Relaxed structures: Rh2Pt3

One point defect at a time was put into Rh2Pt3: Rh vacancy; Pt-on-Rh antisite; Pt vacancy (next to 4 Pt and 8 Rh). The perfect cell has 45 atoms. Its lattice was held, and the atoms relaxed.

Rh2Pt3 (I4/mmm), relaxed in PBEsol:
{"group": "I4/mmm", "cell": {"a": 2.732, "c": 19.308}, "sites": [["Pt", "2a", 0, 0, 0], ["Pt", "4e", 0, 0, 0.1976], ["Rh", "4e", 0, 0, 0.4013]]}

Rh2Pt3 (I4/mmm), relaxed in r2SCAN+SOC:
{"group": "I4/mmm", "cell": {"a": 2.75, "c": 19.394}, "sites": [["Pt", "2a", 0, 0, 0], ["Pt", "4e", 0, 0, 0.1976], ["Rh", "4e", 0, 0, 0.4015]]}

A neutral Rh vacancy in Rh2Pt3 (I4/mmm), 45-atom cell, relaxed in r2SCAN:
{"group": "I4mm", "cell": {"a": 8.245, "c": 19.41}, "sites": [["Pt", "2a", 0, 0, 0.4689], ["Pt", "2a", 0, 0, 0.667], ["Pt", "2a", 0, 0, 0.8654], ["Pt", "8c", 0.1633, 0.1633, 0.9714], ["Pt", "8c", 0.1636, 0.1636, 0.1646], ["Pt", "8c", 0.1661, 0.1661, 0.3632], ["Pt", "8d", 0, 0.3332, 0.8655], ["Pt", "8d", 0, 0.3334, 0.4695], ["Pt", "8d", 0, 0.334, 0.6661], ["Rh", "2a", 0, 0, 0.2634], ["Rh", "8c", 0.166, 0.166, 0.7664], ["Rh", "8c", 0.1684, 0.1684, 0.568], ["Rh", "8d", 0, 0.3272, 0.0677], ["Rh", "8d", 0, 0.3341, 0.2645]]}

A neutral Rh vacancy in Rh2Pt3 (I4/mmm), 45-atom cell, relaxed in PBEsol:
{"group": "I4mm", "cell": {"a": 8.197, "c": 19.308}, "sites": [["Pt", "2a", 0, 0, 0.4688], ["Pt", "2a", 0, 0, 0.6668], ["Pt", "2a", 0, 0, 0.8653], ["Pt", "8c", 0.1634, 0.1634, 0.9713], ["Pt", "8c", 0.1637, 0.1637, 0.1646], ["Pt", "8c", 0.1662, 0.1662, 0.3635], ["Pt", "8d", 0, 0.3332, 0.8655], ["Pt", "8d", 0, 0.3333, 0.4693], ["Pt", "8d", 0, 0.3337, 0.6662], ["Rh", "2a", 0, 0, 0.2638], ["Rh", "8c", 0.1662, 0.1662, 0.7663], ["Rh", "8c", 0.1682, 0.1682, 0.5678], ["Rh", "8d", 0, 0.3291, 0.0677], ["Rh", "8d", 0, 0.3339, 0.2646]]}

A neutral Rh vacancy in Rh2Pt3 (I4/mmm), 45-atom cell, relaxed in r2SCAN+SOC:
{"group": "I4mm", "cell": {"a": 8.249, "c": 19.394}, "sites": [["Pt", "2a", 0, 0, 0.469], ["Pt", "2a", 0, 0, 0.6668], ["Pt", "2a", 0, 0, 0.8653], ["Pt", "8c", 0.1633, 0.1633, 0.9714], ["Pt", "8c", 0.1637, 0.1637, 0.1646], ["Pt", "8c", 0.1662, 0.1662, 0.3634], ["Pt", "8d", 0, 0.3332, 0.8654], ["Pt", "8d", 0, 0.3333, 0.4693], ["Pt", "8d", 0, 0.3338, 0.6662], ["Rh", "2a", 0, 0, 0.2635], ["Rh", "8c", 0.1661, 0.1661, 0.7663], ["Rh", "8c", 0.1684, 0.1684, 0.568], ["Rh", "8d", 0, 0.3284, 0.0677], ["Rh", "8d", 0, 0.3338, 0.2645]]}

A neutral Pt-on-Rh antisite in Rh2Pt3 (I4/mmm), 45-atom cell, relaxed in r2SCAN:
{"group": "I4mm", "cell": {"a": 8.245, "c": 19.41}, "sites": [["Pt", "2a", 0, 0, 0.0682], ["Pt", "2a", 0, 0, 0.4692], ["Pt", "2a", 0, 0, 0.6666], ["Pt", "2a", 0, 0, 0.8637], ["Pt", "8c", 0.1665, 0.1665, 0.3641], ["Pt", "8c", 0.1676, 0.1676, 0.9683], ["Pt", "8c", 0.1676, 0.1676, 0.1675], ["Pt", "8d", 0, 0.3331, 0.469], ["Pt", "8d", 0, 0.3332, 0.6668], ["Pt", "8d", 0, 0.3336, 0.8641], ["Rh", "2a", 0, 0, 0.2655], ["Rh", "8c", 0.1665, 0.1665, 0.7652], ["Rh", "8c", 0.1667, 0.1667, 0.5682], ["Rh", "8d", 0, 0.3339, 0.2653], ["Rh", "8d", 0, 0.3352, 0.0681]]}

A neutral Pt-on-Rh antisite in Rh2Pt3 (I4/mmm), 45-atom cell, relaxed in PBEsol:
{"group": "I4mm", "cell": {"a": 8.197, "c": 19.308}, "sites": [["Pt", "2a", 0, 0, 0.068], ["Pt", "2a", 0, 0, 0.4691], ["Pt", "2a", 0, 0, 0.6667], ["Pt", "2a", 0, 0, 0.864], ["Pt", "8c", 0.1665, 0.1665, 0.3641], ["Pt", "8c", 0.1676, 0.1676, 0.9683], ["Pt", "8c", 0.1676, 0.1676, 0.1674], ["Pt", "8d", 0, 0.3331, 0.4689], ["Pt", "8d", 0, 0.3332, 0.6668], ["Pt", "8d", 0, 0.3336, 0.8642], ["Rh", "2a", 0, 0, 0.2655], ["Rh", "8c", 0.1665, 0.1665, 0.7654], ["Rh", "8c", 0.1666, 0.1666, 0.5681], ["Rh", "8d", 0, 0.3338, 0.2655], ["Rh", "8d", 0, 0.3351, 0.068]]}

A neutral Pt-on-Rh antisite in Rh2Pt3 (I4/mmm), 45-atom cell, relaxed in r2SCAN+SOC:
{"group": "I4mm", "cell": {"a": 8.249, "c": 19.394}, "sites": [["Pt", "2a", 0, 0, 0.068], ["Pt", "2a", 0, 0, 0.4692], ["Pt", "2a", 0, 0, 0.6667], ["Pt", "2a", 0, 0, 0.8639], ["Pt", "8c", 0.1665, 0.1665, 0.3642], ["Pt", "8c", 0.1676, 0.1676, 0.9683], ["Pt", "8c", 0.1676, 0.1676, 0.1674], ["Pt", "8d", 0, 0.3332, 0.4689], ["Pt", "8d", 0, 0.3332, 0.6668], ["Pt", "8d", 0, 0.3336, 0.8642], ["Rh", "2a", 0, 0, 0.2654], ["Rh", "8c", 0.1665, 0.1665, 0.7653], ["Rh", "8c", 0.1667, 0.1667, 0.5682], ["Rh", "8d", 0, 0.3337, 0.2654], ["Rh", "8d", 0, 0.3349, 0.0681]]}

A neutral Pt vacancy (next to 4 Pt and 8 Rh) in Rh2Pt3 (I4/mmm), 45-atom cell, relaxed in r2SCAN:
{"group": "I4/mmm", "cell": {"a": 8.245, "c": 19.41}, "sites": [["Pt", "4e", 0, 0, 0.1974], ["Pt", "8h", 0.1684, 0.1684, 0.5], ["Pt", "8i", 0, 0.3215, 0], ["Pt", "16m", 0.1666, 0.1666, 0.3025], ["Pt", "16n", 0, 0.3334, 0.1965], ["Rh", "4e", 0, 0, 0.4017], ["Rh", "16m", 0.1618, 0.1618, 0.0967], ["Rh", "16n", 0, 0.3359, 0.4025]]}

A neutral Pt vacancy (next to 4 Pt and 8 Rh) in Rh2Pt3 (I4/mmm), 45-atom cell, relaxed in PBEsol:
{"group": "I4/mmm", "cell": {"a": 8.197, "c": 19.308}, "sites": [["Pt", "4e", 0, 0, 0.1978], ["Pt", "8h", 0.1684, 0.1684, 0.5], ["Pt", "8i", 0, 0.3221, 0], ["Pt", "16m", 0.1668, 0.1668, 0.3026], ["Pt", "16n", 0, 0.3334, 0.1968], ["Rh", "4e", 0, 0, 0.4016], ["Rh", "16m", 0.1624, 0.1624, 0.0972], ["Rh", "16n", 0, 0.3357, 0.4024]]}

A neutral Pt vacancy (next to 4 Pt and 8 Rh) in Rh2Pt3 (I4/mmm), 45-atom cell, relaxed in r2SCAN+SOC:
{"group": "I4/mmm", "cell": {"a": 8.249, "c": 19.394}, "sites": [["Pt", "4e", 0, 0, 0.1977], ["Pt", "8h", 0.1684, 0.1684, 0.5], ["Pt", "8i", 0, 0.3224, 0], ["Pt", "16m", 0.1666, 0.1666, 0.3025], ["Pt", "16n", 0, 0.3334, 0.1967], ["Rh", "4e", 0, 0, 0.4018], ["Rh", "16m", 0.1621, 0.1621, 0.0969], ["Rh", "16n", 0, 0.3357, 0.4024]]}
